Relaxed structures from a DFT study of interstitial Ni in TiO2 (I41/amd)

They can include metastable forms and reference structures, such as a clean host or a free molecule. Learned potentials proposed many of the starting structures, and made any amorphous part.

A periodic cell (NiO96Ti48, charge +4, atomic moments summing to 1.8 μB), relaxed in r2SCAN:
145
Lattice="0 -7.5551 9.58 0 7.5551 9.58 -11.3326 -7.5551 0" pbc="T T T"
O -3.719 -2.831 0.887
Ti -11.193 -8.364 1.195
Ti -7.615 -4.723 1.17
O -1.889 -1.112 1.447
O -5.702 -4.701 1.576
O -3.757 -4.789 3.137
O -3.756 -0.873 3.138
O -0.021 -0.876 3.136
O -7.559 -4.706 3.177
Ti -9.421 -8.495 3.601
Ti -9.451 -4.727 3.592
Ti -5.691 -4.725 3.603
Ti -1.89 -0.935 3.634
O -1.889 -2.832 3.941
O -9.433 -6.605 3.986
O -5.677 -6.615 3.987
O -5.61 -2.832 3.967
O -1.888 0.947 3.966
O -1.889 -4.722 5.538
O -1.891 -0.942 5.539
O -9.441 -8.499 5.555
O -9.494 -4.714 5.583
O -5.673 -4.72 5.556
O -5.673 -0.944 5.557
O -1.891 2.828 5.563
Ti -9.461 -10.387 5.946
Ti -5.647 -2.833 5.946
Ti -9.435 -6.604 5.974
Ti -5.678 -6.617 5.976
Ti -9.392 -2.833 5.957
Ti -1.887 -2.833 5.958
Ti -1.89 0.972 5.989
O -7.557 -6.611 6.371
O -3.775 -6.581 6.38
O -7.554 -2.833 6.353
O -3.768 -2.832 6.355
O -0.01 -2.832 6.356
O -3.775 0.917 6.38
O -0.006 0.917 6.379
O -0.103 4.722 6.493
O -9.461 -10.386 7.932
O -5.649 -2.831 7.932
O -1.888 -2.833 7.932
O -1.89 -6.667 7.959
O -9.444 -6.603 7.958
O -5.669 -6.615 7.959
O -9.39 -2.83 7.969
O -5.668 0.953 7.959
O -1.889 1.004 7.958
Ti -11.328 -6.622 8.338
Ti -3.786 -6.595 8.338
Ti -3.766 -2.83 8.338
Ti -0.011 -2.833 8.34
Ti -3.785 0.935 8.337
Ti -7.625 -10.387 8.382
Ti -7.558 -6.609 8.369
Ti -11.183 -2.833 8.352
Ti -7.486 -2.831 8.381
Ti -7.558 0.946 8.369
O -1.889 4.723 8.561
O -7.582 -8.499 8.773
O -3.856 -8.506 8.805
O -11.256 -4.712 8.804
O -7.531 -4.72 8.772
O -3.773 -4.721 8.764
O -0.005 -4.722 8.765
O -11.257 -0.951 8.805
O -7.529 -0.944 8.773
O -3.772 -0.942 8.764
O -0.006 -0.942 8.764
O -3.854 2.842 8.805
O -11.327 -10.387 10.335
O -7.517 -2.832 10.35
O -3.783 -2.832 10.335
O -7.595 -10.387 10.351
O -7.555 -6.609 10.357
O -3.739 -6.579 10.368
O -0.043 -6.579 10.367
O -7.555 0.946 10.357
O -3.738 0.915 10.367
O -0.041 0.916 10.367
Ni -1.888 4.723 10.406
O -0.058 4.723 10.467
Ti -7.615 -8.497 10.749
Ti -7.494 -4.723 10.749
Ti -7.494 -0.942 10.749
Ti -3.917 -8.364 10.777
Ti -11.193 -4.854 10.776
Ti -3.771 -4.682 10.764
Ti -0.006 -4.682 10.764
Ti -3.771 -0.982 10.763
Ti -0.007 -0.982 10.764
Ti -3.917 2.701 10.775
O -1.889 3.003 11.026
O -9.46 -12.285 11.176
O -9.46 -8.488 11.176
O -5.702 -8.518 11.157
O -9.408 -4.703 11.156
O -5.65 -4.729 11.176
O -1.889 -4.693 11.166
O -9.408 -0.961 11.155
O -1.889 -0.97 11.166
O -5.65 -0.935 11.176
O -3.773 -4.708 12.749
O -0.004 -4.708 12.749
O -3.773 -0.956 12.748
O -0.005 -0.955 12.748
O -0.022 2.767 12.716
O -7.559 -8.512 12.758
O -7.551 -4.705 12.757
O -7.551 -0.959 12.757
Ti -1.888 -4.769 13.129
Ti -1.89 -0.895 13.129
Ti -9.453 -8.491 13.172
Ti -5.694 -8.493 13.183
Ti -9.419 -4.724 13.181
Ti -5.658 -4.727 13.173
Ti -5.66 -0.937 13.172
Ti -1.89 2.826 13.213
O -9.499 -2.832 13.546
O -1.889 0.944 13.546
O -9.448 -10.387 13.586
O -9.434 -6.614 13.566
O -5.677 -6.605 13.567
O -5.66 -2.832 13.588
O -1.888 -2.832 13.556
O -9.44 -4.72 15.136
O -1.891 -0.937 15.143
O -9.495 -8.505 15.163
O -5.619 -4.715 15.164
O -5.619 -0.95 15.164
Ti -1.89 -2.833 15.395
Ti -5.717 -2.833 15.538
Ti -9.435 -6.616 15.555
Ti -5.677 -6.604 15.557
Ti -1.89 0.918 15.57
O -7.557 -2.832 15.934
O -7.557 -6.61 15.951
O -0.005 0.973 15.96
O -3.678 -2.832 16.075
O -9.444 -6.616 17.538
O -5.721 -2.833 17.55
Ti -11.328 -6.598 17.918
Ti -3.928 -2.83 17.934
O -7.583 -4.72 18.353

A periodic cell (NiO96Ti48, charge +1, atomic moments summing to 1 μB), relaxed in r2SCAN:
145
Lattice="0 -7.5551 9.58 0 7.5551 9.58 -11.3326 -7.5551 0" pbc="T T T"
O -3.827 -2.832 0.838
Ti -11.265 -8.436 1.199
Ti -7.577 -4.724 1.194
O -5.687 -4.746 1.609
O -1.889 -0.897 1.558
O -7.559 -4.722 3.191
O -3.773 -4.726 3.174
O -3.773 -0.944 3.174
O -0.003 -0.944 3.174
Ti -9.433 -8.499 3.605
Ti -9.447 -4.721 3.6
Ti -5.677 -4.721 3.607
Ti -5.677 -0.943 3.607
Ti -1.889 -0.936 3.613
O -9.442 -6.612 4.001
O -5.659 -6.609 4.001
O -5.66 -2.833 3.998
O -1.883 -2.834 4.017
O -1.884 0.943 3.995
O -9.446 -8.498 5.583
O -9.448 -4.721 5.584
O -5.673 -4.722 5.584
O -1.894 -4.727 5.579
O -5.673 -0.943 5.584
O -1.895 -0.939 5.579
O -1.893 2.836 5.575
Ti -9.445 -10.388 5.988
Ti -9.442 -6.608 5.987
Ti -5.672 -6.614 5.988
Ti -9.436 -2.833 5.986
Ti -5.669 -2.834 5.988
Ti -1.891 -2.834 5.994
Ti -1.891 0.954 5.987
O -7.557 -6.608 6.393
O -3.779 -6.608 6.392
O -11.331 -2.83 6.396
O -7.555 -2.831 6.396
O -3.78 -2.83 6.39
O -0.002 -2.83 6.39
O -3.78 0.948 6.392
O -0.002 0.947 6.391
O -9.445 -10.391 7.974
O -9.446 -6.61 7.974
O -5.667 -6.616 7.975
O -1.89 -6.622 7.974
O -9.445 -2.834 7.979
O -5.667 -2.835 7.975
O -1.89 -2.836 7.974
O -5.667 0.946 7.975
O -1.89 0.951 7.974
O -1.89 4.717 7.954
Ti -7.561 -10.387 8.385
Ti -7.558 -6.61 8.383
Ti -3.781 -6.602 8.368
Ti -11.325 -2.833 8.36
Ti -7.554 -2.832 8.386
Ti -3.781 -2.832 8.371
Ti -0.002 -2.832 8.37
Ti -7.558 0.945 8.383
Ti -3.781 0.938 8.368
Ti -0.001 0.938 8.368
O -7.558 -8.5 8.788
O -3.778 -8.504 8.801
O -11.326 -4.717 8.801
O -7.546 -4.721 8.788
O -3.77 -4.721 8.782
O -0.002 -4.721 8.782
O -11.329 -0.95 8.801
O -7.545 -0.945 8.788
O -3.769 -0.945 8.782
O -0.002 -0.945 8.782
O -3.779 2.838 8.801
O -11.307 -14.148 10.366
O -7.554 -10.388 10.374
O -11.309 -6.628 10.367
O -7.559 -6.61 10.37
O -3.809 -6.591 10.367
O -11.296 -2.833 10.417
O -7.563 -2.833 10.374
O -3.781 -2.832 10.364
O -0.003 -2.833 10.364
O -7.558 0.945 10.37
O -3.808 0.927 10.366
Ti -7.577 -8.498 10.773
Ti -3.846 -8.433 10.778
Ti -11.263 -4.788 10.778
Ti -7.53 -4.724 10.774
Ti -3.773 -4.705 10.778
Ti 0 -4.707 10.778
Ti -3.774 -0.96 10.778
Ti -0.001 -0.961 10.778
Ti -7.531 -0.943 10.774
Ti -3.845 2.769 10.779
Ni -1.896 4.729 10.773
O -1.888 2.798 11.138
O -9.448 -12.266 11.188
O -9.448 -8.504 11.187
O -5.687 -8.47 11.189
O -9.424 -4.743 11.188
O -5.661 -4.71 11.188
O -1.888 -4.724 11.178
O -9.423 -0.916 11.188
O -5.66 -0.949 11.188
O -1.888 -0.936 11.178
O -7.559 -8.505 12.771
O -7.549 -4.722 12.771
O -3.773 -4.722 12.765
O -0.001 -4.722 12.764
O -7.549 -0.95 12.771
O -3.773 -0.95 12.764
O -0.001 -0.95 12.765
O -0.003 2.827 12.754
Ti -9.447 -8.499 13.18
Ti -9.432 -4.722 13.185
Ti -5.661 -4.721 13.179
Ti -1.887 -4.721 13.168
Ti -5.661 -0.944 13.179
Ti -1.888 -0.945 13.168
Ti -1.888 2.825 13.193
O -9.444 -10.388 13.582
O -9.442 -6.609 13.581
O -5.66 -6.612 13.581
O -9.444 -2.833 13.577
O -5.658 -2.833 13.582
O -1.884 -2.833 13.571
O -1.886 0.946 13.575
O -9.447 -8.5 15.164
O -9.446 -4.722 15.163
O -5.671 -4.72 15.164
O -5.672 -0.945 15.164
O -1.893 -0.946 15.155
Ti -9.442 -6.614 15.567
Ti -5.672 -6.607 15.568
Ti -5.676 -2.833 15.566
Ti -1.89 -2.834 15.557
Ti -1.89 0.934 15.568
O -7.557 -6.607 15.974
O -7.559 -2.83 15.975
O -3.783 -2.829 15.976
O -0.002 0.947 15.971
O -9.446 -6.619 17.554
O -5.667 -2.836 17.559
Ti -3.788 -2.833 17.941
Ti -0.001 0.952 17.948
O -7.559 -4.722 18.368

A periodic cell (NiO96Ti48, charge +3, atomic moments summing to 1 μB), relaxed in r2SCAN:
145
Lattice="0 -7.5551 9.58 0 7.5551 9.58 -11.3326 -7.5551 0" pbc="T T T"
O -3.708 -2.833 0.888
Ti -11.192 -8.386 1.195
Ti -7.614 -4.722 1.186
O -1.889 -1.098 1.464
O -5.702 -4.706 1.592
O -3.755 -4.778 3.148
O -3.755 -0.887 3.148
O -0.023 -0.889 3.147
O -7.555 -4.718 3.189
Ti -9.427 -8.497 3.613
Ti -9.448 -4.725 3.607
Ti -5.684 -4.724 3.615
Ti -5.686 -0.942 3.615
Ti -1.891 -0.918 3.66
O -9.445 -6.61 3.998
O -5.663 -6.611 3.999
O -5.619 -2.833 3.985
O -1.888 -2.833 3.975
O -1.887 0.963 4
O -9.445 -8.5 5.571
O -9.449 -4.722 5.587
O -5.67 -4.721 5.572
O -1.89 -4.728 5.565
O -5.67 -0.945 5.572
O -1.891 -0.938 5.564
O -1.891 2.841 5.604
Ti -9.457 -10.388 5.975
Ti -9.434 -6.607 5.987
Ti -5.678 -6.616 5.988
Ti -9.395 -2.834 5.969
Ti -5.654 -2.834 5.975
Ti -1.89 -2.833 5.981
Ti -1.889 0.98 6.001
O -7.556 -6.611 6.391
O -3.778 -6.599 6.395
O -11.325 -2.833 6.405
O -7.541 -2.833 6.383
O -3.771 -2.832 6.379
O -0.009 -2.832 6.379
O -3.778 0.935 6.394
O -0.002 0.935 6.394
O -9.458 -10.388 7.961
O -1.889 -6.657 7.976
O -9.443 -6.609 7.974
O -5.669 -6.611 7.974
O -9.414 -2.833 7.977
O -5.654 -2.833 7.961
O -1.89 -2.834 7.956
O -5.668 0.945 7.974
O -1.889 0.99 7.975
O -1.889 4.722 8.034
Ti -11.27 -2.833 8.308
Ti -7.589 -10.387 8.387
Ti -11.329 -6.619 8.355
Ti -7.558 -6.609 8.384
Ti -3.785 -6.6 8.355
Ti -7.524 -2.831 8.388
Ti -3.776 -2.832 8.362
Ti -0.006 -2.833 8.362
Ti -7.558 0.946 8.384
Ti -3.785 0.937 8.355
O -7.573 -8.499 8.789
O -3.841 -8.514 8.809
O -11.271 -4.707 8.808
O -7.537 -4.721 8.789
O -3.771 -4.725 8.785
O -0.006 -4.725 8.785
O -11.27 -0.959 8.808
O -7.536 -0.944 8.788
O -3.771 -0.941 8.784
O -0.006 -0.941 8.784
O -3.84 2.848 8.809
O -11.329 -10.388 10.359
O -7.592 -10.388 10.369
O -7.556 -6.61 10.372
O -3.739 -6.588 10.379
O -0.042 -6.589 10.379
O -7.521 -2.832 10.369
O -3.783 -2.833 10.359
O -7.556 0.945 10.372
O -3.739 0.922 10.379
O -0.04 0.923 10.378
O -0.069 4.722 10.467
Ni -1.889 4.722 10.589
Ti -7.615 -8.499 10.766
Ti -3.919 -8.384 10.776
Ti -11.192 -4.836 10.775
Ti -7.495 -4.723 10.766
Ti -3.763 -4.69 10.784
Ti -0.014 -4.69 10.784
Ti -3.763 -0.977 10.784
Ti -0.014 -0.977 10.783
Ti -7.495 -0.944 10.766
Ti -3.918 2.719 10.775
O -1.889 2.986 11.045
O -9.461 -12.289 11.188
O -9.461 -8.485 11.188
O -5.703 -8.514 11.172
O -9.408 -4.707 11.171
O -5.65 -4.734 11.189
O -1.889 -4.691 11.194
O -9.408 -0.958 11.17
O -1.889 -0.973 11.193
O -5.649 -0.93 11.189
O -0.022 2.778 12.727
O -7.556 -8.503 12.769
O -7.554 -4.718 12.769
O -3.775 -4.705 12.77
O -0.003 -4.705 12.769
O -3.774 -0.962 12.769
O -0.003 -0.962 12.769
O -7.554 -0.948 12.768
Ti -9.449 -8.496 13.187
Ti -9.426 -4.723 13.193
Ti -5.662 -4.725 13.187
Ti -1.889 -4.706 13.182
Ti -1.889 -0.96 13.182
Ti -5.663 -0.941 13.187
Ti -1.888 2.807 13.24
O -9.433 -10.388 13.585
O -9.446 -6.611 13.578
O -5.664 -6.61 13.579
O -9.488 -2.833 13.564
O -5.675 -2.833 13.586
O -1.887 -2.833 13.619
O -1.887 0.926 13.579
O -9.449 -8.499 15.167
O -9.444 -4.721 15.151
O -5.665 -4.723 15.167
O -1.891 -0.952 15.184
O -5.665 -0.944 15.167
Ti -9.434 -6.615 15.567
Ti -5.678 -6.607 15.568
Ti -5.715 -2.834 15.551
Ti -1.89 -2.834 15.595
Ti -1.889 0.907 15.581
O -7.557 -6.61 15.971
O -7.572 -2.832 15.963
O -3.787 -2.832 15.986
O -0.002 0.955 15.974
O -9.444 -6.611 17.554
O -5.698 -2.834 17.557
Ti -11.329 -6.601 17.935
Ti -3.842 -2.831 17.889
O -7.574 -4.721 18.368

A periodic cell (NiO48Ti24, charge +4, atomic moments summing to 1.9 μB), relaxed in r2SCAN:
73
Lattice="0 0 9.58 -7.5551 7.5551 0 -9.4438 -1.8888 4.79" pbc="T T T"
Ti -3.865 2.753 1.189
Ti -7.721 6.459 1.184
O -5.715 2.811 1.615
O -9.501 6.651 1.578
O -7.542 6.548 3.129
O -7.592 2.745 3.19
O -3.81 2.783 3.185
O -11.339 6.584 3.179
Ti -5.654 -0.972 3.502
Ti -9.483 2.839 3.57
Ti -5.699 2.806 3.573
Ti -9.461 6.599 3.601
O -9.526 0.901 4.036
O -5.653 0.889 4.038
O -1.854 0.933 3.988
O -13.193 4.729 4.033
O -9.441 4.709 3.985
O -5.705 4.678 4.004
O -13.269 2.772 5.586
O -5.721 2.837 5.601
O -9.467 2.86 5.589
O -9.445 6.61 5.559
O -9.335 -0.956 5.713
O -5.84 -0.968 5.714
Ni -7.588 -0.964 6.009
Ti -1.908 0.946 5.951
Ti -9.629 1.085 5.983
Ti -5.564 1.056 5.985
Ti -13.104 4.546 5.981
Ti -5.678 4.709 6.019
Ti -9.422 4.764 5.986
O -7.593 0.794 6.247
O -15.137 4.834 6.222
O -11.405 0.888 6.377
O -3.785 0.872 6.37
O -7.573 4.726 6.405
O -11.329 4.75 6.38
O -9.447 0.983 7.93
O -5.74 0.974 7.927
O -13.288 4.635 7.925
O -1.942 0.924 7.973
O -9.475 4.725 7.976
O -5.694 4.748 7.982
Ti -11.38 0.933 8.397
Ti -3.825 0.919 8.39
Ti -11.351 4.696 8.392
Ti -7.583 4.711 8.361
Ti -7.602 0.97 8.471
Ti -15.135 4.658 8.477
O -7.574 -0.965 8.769
O -11.356 2.815 8.78
O -7.578 2.837 8.79
O -3.829 2.809 8.776
O -11.415 6.585 8.776
O -7.631 6.629 8.823
O -3.858 0.909 10.349
O -11.387 0.929 10.364
O -7.607 0.923 10.37
O -15.153 4.71 10.369
O -11.373 4.704 10.363
O -7.571 4.678 10.387
Ti -11.373 6.569 10.741
Ti -7.583 -0.962 10.777
Ti -11.364 2.815 10.771
Ti -7.605 2.801 10.81
O -5.704 -0.957 11.182
O -9.473 -0.938 11.183
O -13.254 2.828 11.184
O -9.48 2.834 11.183
O -7.585 -0.974 12.776
O -11.363 2.803 12.765
Ti -9.519 -0.947 13.081
Ti -13.244 2.797 13.15

A periodic cell (NiO96Ti48, charge +3, atomic moments summing to 1 μB), relaxed in r2SCAN:
145
Lattice="0 -7.5551 9.58 0 7.5551 9.58 -11.3326 -7.5551 0" pbc="T T T"
O -3.78 -2.824 0.771
Ti -7.583 -4.722 1.188
O -1.893 -0.92 1.587
O -5.585 -4.721 1.679
O -11.33 -8.491 3.165
O -7.579 -4.723 3.172
O -3.778 -1.004 3.168
Ti -9.444 -8.498 3.578
Ti -9.473 -4.721 3.577
Ti -5.726 -4.719 3.565
Ti -1.882 -0.934 3.551
O -3.779 -4.72 3.651
O -9.457 -6.609 3.982
O -5.759 -6.61 4.017
O -5.762 -2.833 4.017
O -1.795 -2.833 4.018
O -1.898 0.946 3.97
O -1.889 2.834 5.542
O -9.446 -8.499 5.566
O -9.467 -4.721 5.558
O -5.65 -0.906 5.572
O -1.911 -0.907 5.573
O -5.61 -4.722 5.694
Ni -3.779 -4.722 5.688
O -1.948 -4.722 5.696
Ti -9.396 -10.389 5.961
Ti -5.79 -6.738 5.977
Ti -9.494 -6.61 5.961
Ti -9.494 -2.835 5.961
Ti -5.79 -2.704 5.976
Ti -1.767 -2.705 5.978
Ti -1.894 0.983 5.971
O -3.779 -6.513 6.237
O -3.779 -2.931 6.237
O -11.301 -10.393 6.373
O -7.59 -6.602 6.372
O -7.59 -2.841 6.373
O -0.014 0.95 6.384
O -3.779 0.972 6.378
O -0.014 4.718 6.384
O -5.654 -6.675 7.932
O -1.904 -6.676 7.932
O -5.653 -2.766 7.932
O -1.904 -2.767 7.933
O -9.441 -10.404 7.968
O -9.45 -6.595 7.967
O -9.45 -2.849 7.968
O -5.664 0.955 7.958
O -1.894 0.955 7.957
O -1.894 4.711 7.957
Ti -3.78 0.909 8.345
Ti -11.317 -10.383 8.388
Ti -7.556 -10.389 8.382
Ti -7.576 -6.612 8.386
Ti -3.779 -6.627 8.394
Ti -7.578 -2.829 8.386
Ti -3.782 -2.815 8.395
Ti -7.554 0.947 8.383
Ti -0.006 0.948 8.383
Ti -0.007 4.721 8.383
O -3.779 -4.721 8.71
O -11.321 -8.492 8.777
O -7.566 -8.505 8.775
O -3.778 -8.504 8.755
O -7.51 -4.721 8.758
O -0.045 -4.721 8.758
O -11.322 -0.95 8.777
O -7.566 -0.938 8.775
O -3.777 -0.938 8.755
O -3.777 2.834 8.78
O -0.016 2.834 8.795
O -11.328 -14.164 10.348
O -11.328 -10.389 10.348
O -7.564 -6.608 10.347
O -3.779 -6.61 10.32
O -7.564 -2.835 10.347
O -3.78 -2.833 10.32
O -7.515 -10.393 10.372
O -7.516 0.949 10.372
O -3.78 0.936 10.352
O -0.044 0.95 10.373
O -0.045 4.717 10.373
Ti -3.779 2.833 10.639
Ti -7.551 -4.722 10.745
Ti -3.779 -4.723 10.736
Ti -0.006 -4.722 10.744
Ti -11.322 -8.496 10.762
Ti -7.564 -8.502 10.761
Ti -3.777 -8.515 10.774
Ti -11.305 -4.722 10.771
Ti -11.323 -0.947 10.763
Ti -7.565 -0.943 10.761
Ti -3.777 -0.929 10.774
O -9.437 -12.276 11.147
O -9.453 -4.721 11.148
O -5.663 -4.722 11.141
O -1.896 -4.721 11.14
O -9.444 -8.499 11.161
O -5.663 -8.474 11.167
O -5.663 -0.968 11.166
O -1.893 -0.968 11.168
O -9.445 -0.944 11.162
O -1.975 2.833 11.259
O -11.329 -8.506 12.744
O -7.559 -8.491 12.743
O -7.55 -4.722 12.725
O -3.779 -4.722 12.712
O -0.009 -4.722 12.725
O -7.559 -0.952 12.743
O -3.778 -0.885 12.747
O -11.311 -4.72 12.753
Ti -5.676 -8.485 13.13
Ti -5.663 -4.719 13.12
Ti -1.897 -4.722 13.12
Ti -5.676 -0.952 13.129
Ti -1.881 -0.956 13.13
Ti -1.835 2.832 13.146
Ti -9.444 -8.499 13.158
Ti -9.419 -4.721 13.16
O -1.898 -2.834 13.549
O -9.457 -10.389 13.562
O -9.431 -6.609 13.563
O -5.657 -6.609 13.551
O -9.429 -2.834 13.563
O -5.657 -2.834 13.55
O -1.795 0.946 13.598
O -9.445 -8.499 15.146
O -9.428 -4.722 15.139
O -5.671 -4.722 15.123
O -5.652 -0.981 15.151
O -1.908 -0.982 15.151
Ti -9.396 -6.611 15.541
Ti -5.663 -6.571 15.552
Ti -5.663 -2.872 15.551
Ti -1.894 -2.872 15.551
Ti -1.766 0.816 15.558
O -11.3 -6.605 15.954
O -7.545 -6.606 15.964
O -3.779 -2.857 15.956
O -7.545 -2.837 15.964
O -9.441 -6.595 17.548
O -5.664 -2.844 17.537
Ti -3.781 -2.796 17.924
Ti -11.315 -6.613 17.968
O -7.54 -4.722 18.375

A periodic cell (NiO48Ti24, charge +3, atomic moments summing to 1 μB), relaxed in r2SCAN:
73
Lattice="0 0 9.58 -7.5551 7.5551 0 -9.4438 -1.8888 4.79" pbc="T T T"
Ti -3.753 2.778 1.181
Ti -7.648 6.578 1.181
O -5.64 2.884 1.581
O -9.481 6.605 1.605
O -3.759 2.777 3.161
O -7.5 2.869 3.178
O -7.598 6.506 3.187
O -11.348 6.634 3.171
Ti -9.293 2.722 3.491
Ti -5.672 -0.948 3.578
Ti -5.594 2.801 3.585
Ti -9.486 6.607 3.585
O -9.313 0.912 3.995
O -5.685 0.905 3.966
O -1.879 0.911 4.009
O -12.914 4.639 4.046
O -9.624 4.673 4.009
O -5.609 4.693 3.997
Ni -11.34 3.746 4.78
O -13.046 2.821 5.55
O -9.768 2.85 5.514
O -9.436 -0.969 5.591
O -5.823 -0.976 5.562
O -5.612 2.796 5.56
O -9.36 6.59 5.588
Ti -5.649 4.69 5.926
Ti -9.456 0.882 5.978
Ti -5.697 0.932 5.98
Ti -1.895 0.947 6.007
Ti -9.316 4.787 6.036
Ti -13.392 4.772 6.071
O -11.354 4.758 6.308
O -11.334 0.853 6.386
O -3.788 0.863 6.368
O -7.589 1.063 6.375
O -15.181 4.613 6.38
O -7.532 4.558 6.371
O -5.688 0.849 7.936
O -9.447 0.919 7.965
O -1.896 0.96 7.978
O -13.244 4.73 7.968
O -9.464 4.697 7.952
O -5.709 4.819 7.981
Ti -3.791 0.878 8.34
Ti -11.312 0.883 8.371
Ti -7.56 0.909 8.367
Ti -15.198 4.7 8.412
Ti -11.366 4.697 8.414
Ti -7.594 4.69 8.419
O -7.598 -0.979 8.774
O -11.332 2.8 8.789
O -7.505 2.806 8.782
O -3.873 2.791 8.758
O -11.32 6.572 8.767
O -7.628 6.583 8.787
O -3.812 0.915 10.337
O -11.352 4.691 10.348
O -11.363 0.921 10.371
O -7.525 0.916 10.366
O -15.182 4.685 10.358
O -7.634 4.687 10.353
Ti -11.314 2.795 10.724
Ti -7.485 2.793 10.729
Ti -7.568 -0.97 10.771
Ti -11.373 6.606 10.764
O -5.68 -0.989 11.172
O -9.439 -0.911 11.201
O -13.221 2.793 11.187
O -9.44 2.762 11.17
O -7.54 -1.122 12.763
O -11.327 2.736 12.829
Ti -13.371 2.704 13.098
Ti -9.433 -0.995 13.158

A periodic cell (NiO48Ti24, charge +4, net moment 2 μB), relaxed in HSE06:
73
Lattice="0 0 9.58 -7.5551 7.5551 0 -9.4438 -1.8888 4.79" pbc="T T T"
Ti -3.724 2.86 1.192
Ti -7.429 6.722 1.185
O -9.44 6.498 1.477
O -5.628 2.85 1.599
O -7.557 2.731 3.135
O -11.315 6.68 3.135
O -7.569 6.664 3.124
O -3.771 2.848 3.171
Ti -5.688 -0.943 3.6
Ti -9.403 2.699 3.584
Ti -5.635 2.806 3.599
Ti -9.476 6.716 3.584
O -9.429 4.708 3.933
O -9.442 0.892 3.965
O -5.654 0.93 4.01
O -1.87 0.968 3.964
O -13.13 4.715 4.015
O -5.729 4.702 4.014
O -9.428 2.804 5.493
O -9.46 6.616 5.494
O -5.629 -0.964 5.57
O -9.445 -0.936 5.565
O -13.148 2.842 5.554
O -5.702 2.829 5.569
Ti -9.434 4.708 5.753
Ti -13.195 4.732 5.945
Ti -5.673 4.686 5.945
Ti -9.41 0.934 5.995
Ti -5.658 0.932 5.984
Ti -1.906 0.926 5.995
O -11.313 0.95 6.398
O -7.546 0.917 6.393
O -3.774 0.961 6.393
O -15.065 4.695 6.361
O -11.198 4.719 6.525
O -7.679 4.702 6.526
O -1.891 0.872 7.944
O -9.426 0.978 7.943
O -5.659 0.926 7.953
O -13.27 4.702 7.971
O -5.602 4.717 7.969
Ti -11.313 0.972 8.335
Ti -7.54 0.908 8.354
Ti -3.779 0.957 8.352
Ti -15.188 4.71 8.401
Ti -11.518 4.738 8.381
Ti -7.352 4.68 8.382
O -9.437 4.709 8.633
O -7.558 -0.964 8.792
O -11.349 2.85 8.814
O -7.498 2.83 8.817
O -3.754 2.826 8.791
O -11.372 6.588 8.818
O -7.52 6.567 8.817
O -15.182 4.688 10.344
O -11.321 0.91 10.352
O -7.553 0.896 10.36
O -3.772 0.969 10.36
O -11.265 4.714 10.494
Ni -9.437 4.71 10.533
O -7.61 4.705 10.492
Ti -7.593 -1 10.77
Ti -11.442 2.696 10.762
Ti -7.419 2.679 10.782
Ti -11.455 6.739 10.781
O -13.252 2.838 11.149
O -9.434 2.923 11.058
O -9.451 -0.964 11.189
O -5.692 -0.979 11.178
O -11.303 2.747 12.702
O -7.547 -0.995 12.752
Ti -9.451 -1 13.126
Ti -13.129 2.818 13.193

A periodic cell (NiO48Ti24, charge +3, net moment 1 μB), relaxed in HSE06:
73
Lattice="0 0 9.58 -7.5551 7.5551 0 -9.4438 -1.8888 4.79" pbc="T T T"
Ti -3.728 2.872 1.196
Ti -7.426 6.726 1.2
O -9.45 6.45 1.479
O -5.635 2.838 1.603
O -7.578 2.776 3.138
O -11.311 6.662 3.137
O -7.587 6.658 3.137
O -3.776 2.839 3.175
Ti -5.687 -0.933 3.61
Ti -5.653 2.825 3.606
Ti -9.435 2.81 3.659
Ti -9.461 6.634 3.663
O -9.445 0.938 4.01
O -5.661 0.945 4.01
O -1.885 0.952 4.01
O -13.174 4.726 4.004
O -9.438 4.722 4.016
O -5.703 4.718 4.002
O -9.472 -0.927 5.586
O -5.674 -0.944 5.565
O -13.209 2.843 5.555
O -9.444 2.841 5.561
O -5.678 2.836 5.564
O -9.463 6.605 5.562
Ti -9.427 0.949 6.008
Ti -5.666 0.944 5.989
Ti -1.906 0.937 6.005
Ti -13.208 4.737 5.957
Ti -9.441 4.719 6.002
Ti -5.677 4.706 5.954
O -7.558 0.947 6.403
O -11.323 0.97 6.414
O -3.779 0.963 6.404
O -15.09 4.712 6.387
O -11.332 4.733 6.419
O -7.559 4.73 6.42
O -5.667 0.939 7.959
O -1.894 0.897 7.964
O -9.441 0.977 7.965
O -13.241 4.719 7.963
O -9.444 4.716 8.009
O -5.648 4.719 7.96
Ti -11.395 4.733 8.325
Ti -7.497 4.718 8.328
Ti -7.551 0.937 8.364
Ti -11.332 0.95 8.369
Ti -3.784 0.958 8.363
Ti -15.128 4.724 8.398
O -7.564 -0.946 8.798
O -7.492 2.849 8.823
O -3.761 2.836 8.796
O -11.38 2.852 8.827
O -11.392 6.595 8.825
O -7.506 6.595 8.828
O -15.141 4.715 10.346
O -11.316 0.929 10.375
O -7.586 0.924 10.366
O -3.754 0.969 10.368
O -11.248 4.726 10.463
O -7.643 4.721 10.462
Ni -9.445 4.724 10.611
Ti -7.607 -0.983 10.773
Ti -11.464 2.719 10.775
Ti -7.412 2.705 10.777
Ti -11.481 6.743 10.777
O -9.442 2.997 11.059
O -9.458 -0.951 11.203
O -5.702 -0.941 11.183
O -13.245 2.854 11.175
O -11.303 2.784 12.717
O -7.558 -0.959 12.756
Ti -9.449 -0.947 13.156
Ti -13.208 2.835 13.187
